Tetragonal ZrRu2SiGe from first principles

ZrRu2SiGe was built from ZrRu2Si2 (I4/mmm) by making a 1 + 1 superlattice of Si and Ge (100) planes (on the ordered crystal's own axes).

We optimised the atoms and lattice with plane-wave r2SCAN in our DFT code, keeping the symmetry. For comparison we relaxed it with the hybrid HSE06 (our DFT code), PBEsol (our DFT code) and the machine-learned potential PET-OMAD-S.

Computing times, on virtual CPUs of a shared Intel Xeon server
Method | k-points | One run
r2SCAN (our DFT code) | 8×8×4 | 1.8 min on 1 CPU
r2SCAN (GPAW) | 8×8×4 | not given
PBEsol (our DFT code) | 8×8×4 | 72 s on 1 CPU
rMS-RPBEl (VASP) | 8×8×4 | not given
r2SCAN (VASP) | 8×8×4 | not given
HSE06 (our DFT code) | 8×8×4 | 50 s on 8 CPUs
PET-OMAD-S | n/a | under 1 s on 1 CPU
PBEsol+DMFT (w2dynamics) | 8×8×4 | not given
One run is the wall time to compute the 10-atom cell from scratch, at fixed geometry with those k-points, plus any analysis of its bands, orbitals and charges, which differs between methods. DMFT's k-points and times are for primitive cells, which can have fewer atoms, and one run covers its bands and all the iterations of its loop.

HSE06 tends to make a metal's bands too wide and its moments too large, so a GGA is often nearer to measurement. The density of states is a broadened average over interpolated bands, and can be 20% or more from the value at the Fermi level itself. A review of the runs doubts the density of states from r2SCAN (our DFT code), r2SCAN (VASP), PBEsol (our DFT code), rMS-RPBEl (VASP) and HSE06 (our DFT code), as the k-mesh, or the interpolation on it, may be too coarse.

Property | r2SCAN | HSE06 | PBEsol | PET-OMAD-S
Formation energy (eV/atom) | −0.666 | −0.793 | −0.638 | −0.644
Volume per atom (Å³) | 16.05 | 15.87 | 15.82 | 15.76
Bulk modulus (GPa) | n/a | n/a | 193 | 180
Density of states within 0.4 eV of E_F (states/eV per atom) | 0.42 | 0.29 | 0.50 | n/a
Shear modulus (GPa) | n/a | n/a | 70 | 64
Debye temperature from elasticity (K) | n/a | n/a | 386 | 371

It has no band gap in r2SCAN, and the states at the Fermi level are mainly Ru d and Zr d. It has none in HSE06 either. Dynamical mean-field theory (PBEsol+DMFT in w2dynamics; U = 4.7 eV and J = 0.62 eV on Ru d) describes the paramagnet at 600 K. Such results depend on U and J. The paramagnet is a Fermi liquid. It has a mass enhancement of 1.1 and no large unscreened d moment.

At 0 K, PBEsol finds no imaginary vibration at the zone centre.

Tetragonal, P4/mmm (No. 123), with a = 4.115 Å, c = 9.476 Å
Ge 2g (0, 0, 0.373)
Si 2h (1/2, 1/2, 0.125)
Zr 1a (0, 0, 0), 1d (1/2, 1/2, 1/2)
Ru 4i (0, 1/2, 0.243)